Relaxed structures: Pt3CuAl2

In Pt3CuAl2, one Cu atom in 4 was replaced by Zn or Ag. All runs used one cell of 24 atoms, in which the atoms and the lattice relaxed.

Pt3CuAl2 (P4/mmm), relaxed in r2SCAN:
{"group": "P4/mmm", "cell": {"a": 2.841, "c": 10.414}, "sites": [["Al", "2h", 0.5, 0.5, 0.1736], ["Cu", "1d", 0.5, 0.5, 0.5], ["Pt", "1a", 0, 0, 0], ["Pt", "2g", 0, 0, 0.3283]]}

Pt3CuAl2 (P4/mmm), relaxed in HSE06:
{"group": "P4/mmm", "cell": {"a": 2.845, "c": 10.406}, "sites": [["Al", "2h", 0.5, 0.5, 0.1734], ["Cu", "1d", 0.5, 0.5, 0.5], ["Pt", "1a", 0, 0, 0], ["Pt", "2g", 0, 0, 0.3251]]}

Zn substituting for Cu in Pt3CuAl2 (P4/mmm), 1 in 4, relaxed in r2SCAN:
{"group": "I4/mmm", "cell": {"a": 5.684, "c": 20.915}, "sites": [["Al", "4e", 0, 0, 0.1644], ["Al", "4e", 0, 0, 0.3363], ["Al", "8g", 0, 0.5, 0.1636], ["Cu", "2a", 0, 0, 0], ["Cu", "4c", 0, 0.5, 0], ["Pt", "8f", 0.25, 0.25, 0.25], ["Pt", "16m", 0.2492, 0.2492, 0.0864], ["Zn", "2b", 0, 0, 0.5]]}

Zn substituting for Cu in Pt3CuAl2 (P4/mmm), 1 in 4, relaxed in PBEsol:
{"group": "I4/mmm", "cell": {"a": 5.662, "c": 20.863}, "sites": [["Al", "4e", 0, 0, 0.1642], ["Al", "4e", 0, 0, 0.3366], ["Al", "8g", 0, 0.5, 0.1635], ["Cu", "2a", 0, 0, 0], ["Cu", "4c", 0, 0.5, 0], ["Pt", "8f", 0.25, 0.25, 0.25], ["Pt", "16m", 0.2491, 0.2491, 0.0857], ["Zn", "2b", 0, 0, 0.5]]}

Zn substituting for Cu in Pt3CuAl2 (P4/mmm), 1 in 4, relaxed in r2SCAN+SOC:
{"group": "I4/mmm", "cell": {"a": 5.671, "c": 20.963}, "sites": [["Al", "4e", 0, 0, 0.1645], ["Al", "4e", 0, 0, 0.3363], ["Al", "8g", 0, 0.5, 0.1637], ["Cu", "2a", 0, 0, 0], ["Cu", "4c", 0, 0.5, 0], ["Pt", "8f", 0.25, 0.25, 0.25], ["Pt", "16m", 0.2492, 0.2492, 0.0862], ["Zn", "2b", 0, 0, 0.5]]}

Zn substituting for Cu in Pt3CuAl2 (P4/mmm), 1 in 4, relaxed in HSE06:
{"group": "I4/mmm", "cell": {"a": 5.676, "c": 21.007}, "sites": [["Al", "4e", 0, 0, 0.1645], ["Al", "4e", 0, 0, 0.336], ["Al", "8g", 0, 0.5, 0.1638], ["Cu", "2a", 0, 0, 0], ["Cu", "4c", 0, 0.5, 0], ["Pt", "8f", 0.25, 0.25, 0.25], ["Pt", "16m", 0.2495, 0.2495, 0.0878], ["Zn", "2b", 0, 0, 0.5]]}

Ag substituting for Cu in Pt3CuAl2 (P4/mmm), 1 in 4, relaxed in r2SCAN:
{"group": "I4/mmm", "cell": {"a": 5.699, "c": 21.101}, "sites": [["Ag", "2b", 0, 0, 0.5], ["Al", "4e", 0, 0, 0.1657], ["Al", "4e", 0, 0, 0.3363], ["Al", "8g", 0, 0.5, 0.1647], ["Cu", "2a", 0, 0, 0], ["Cu", "4c", 0, 0.5, 0], ["Pt", "8f", 0.25, 0.25, 0.25], ["Pt", "16m", 0.2468, 0.2468, 0.0894]]}

Ag substituting for Cu in Pt3CuAl2 (P4/mmm), 1 in 4, relaxed in PBEsol:
{"group": "I4/mmm", "cell": {"a": 5.67, "c": 21.072}, "sites": [["Ag", "2b", 0, 0, 0.5], ["Al", "4e", 0, 0, 0.1654], ["Al", "4e", 0, 0, 0.3366], ["Al", "8g", 0, 0.5, 0.1644], ["Cu", "2a", 0, 0, 0], ["Cu", "4c", 0, 0.5, 0], ["Pt", "8f", 0.25, 0.25, 0.25], ["Pt", "16m", 0.2468, 0.2468, 0.0884]]}

Ag substituting for Cu in Pt3CuAl2 (P4/mmm), 1 in 4, relaxed in r2SCAN+SOC:
{"group": "I4/mmm", "cell": {"a": 5.679, "c": 21.185}, "sites": [["Ag", "2b", 0, 0, 0.5], ["Al", "4e", 0, 0, 0.1657], ["Al", "4e", 0, 0, 0.3363], ["Al", "8g", 0, 0.5, 0.1647], ["Cu", "2a", 0, 0, 0], ["Cu", "4c", 0, 0.5, 0], ["Pt", "8f", 0.25, 0.25, 0.25], ["Pt", "16m", 0.2468, 0.2468, 0.0891]]}

Ag substituting for Cu in Pt3CuAl2 (P4/mmm), 1 in 4, relaxed in HSE06:
{"group": "I4/mmm", "cell": {"a": 5.701, "c": 21.112}, "sites": [["Ag", "2b", 0, 0, 0.5], ["Al", "4e", 0, 0, 0.1657], ["Al", "4e", 0, 0, 0.3361], ["Al", "8g", 0, 0.5, 0.1648], ["Cu", "2a", 0, 0, 0], ["Cu", "4c", 0, 0.5, 0], ["Pt", "8f", 0.25, 0.25, 0.25], ["Pt", "16m", 0.2473, 0.2473, 0.0907]]}
